Computed properties of Rb2AgHoF6 (I4/m)

Rb2AgHoF6 was derived from Rb2NaHoF6 (I4/m) by replacing Na by Ag.

Structure relaxed by PBEsol in the program VASP. Also run on that structure: the hybrid HSE06 (VASP). Relaxed separately: the machine-learned potential SevenNet-l3i5.

Computing times, on virtual CPUs of a shared Intel Xeon server
Method | k-points | One run
PBEsol (VASP) | 5×5×5 | 17 min on 16 CPUs
r2SCAN+SOC (VASP) | 5×5×5 | 61 min on 16 CPUs
CAM-B3LYP (VASP) | 3×3×3 | 34 min on 16 CPUs
HSE06 (VASP) | 3×3×3 | 31 min on 16 CPUs
SevenNet-l3i5 | n/a | under 1 s on 1 CPU
One run is the wall time to compute the 10-atom cell from scratch, at fixed geometry with those k-points, plus any analysis of its bands, orbitals and charges, which differs between methods.

PBEsol: Without U the 4f levels lie too near the Fermi level. HSE06: An open 4f shell can settle in one of several states. The spins were started parallel, and another order may lie lower.

{"space_group": "I4/m (No. 87)", "abc_angstrom": [6.282, 6.282, 9.193], "angles": [90, 90, 90], "sites": [["F", "4e", 0, 0, 0.2645], ["F", "8h", 0.2044, 0.3233, 0], ["Ag", "2a", 0, 0, 0], ["Rb", "4d", 0, 0.5, 0.25], ["Ho", "2b", 0, 0, 0.5]]}

Property | Method and value
Band gap (eV) | PBEsol gives 0.87, HSE06 gives 4.82
Formation energy (eV/atom) | PBEsol gives −2.876, SevenNet-l3i5 gives −3.024
Spin moment per atom (μB) | PBEsol gives 0.40, HSE06 gives 0.40
Volume per atom (Å³) | PBEsol gives 18.14, SevenNet-l3i5 gives 19.28

In PBEsol the valence edge is mainly Ho f; the conduction edge is mainly Ho f. CAM-B3LYP typically makes a semiconductor's gap 2.5 eV too wide. The hybrid CAM-B3LYP in the program VASP disagrees on the band gap, giving 7.98 eV. The Bethe-Salpeter method HSE06+BSE in the program VASP has no result, as it failed a test of convergence.

At 0 K, SevenNet-l3i5 finds it unstable, with imaginary vibration at the zone centre (down to 34i cm⁻¹).